Relaxed structures: ZnGaAl

In ZnGaAl, every Ga atom was replaced by Li, Ge or In. Each began in the structure of ZnGaAl, and the atoms and the lattice relaxed within its symmetry.

ZnGeAl (P4mm), unstable to distortion according to a learned potential, relaxed in PBEsol (VASP):
{"group": "P4mm", "cell": {"a": 2.828, "c": 6.51}, "sites": [["Al", "1b", 0.5, 0.5, 0.2944], ["Ge", "1b", 0.5, 0.5, 0.6974], ["Zn", "1a", 0, 0, 0.0081]]}

ZnLiAl (P4mm), held on the lattice of ZnGaAl, relaxed in PBEsol (VASP):
{"group": "P4mm", "cell": {"a": 2.788, "c": 6.529}, "sites": [["Al", "1b", 0.5, 0.5, 0.2911], ["Li", "1b", 0.5, 0.5, 0.7092], ["Zn", "1a", 0, 0, 0.9997]]}
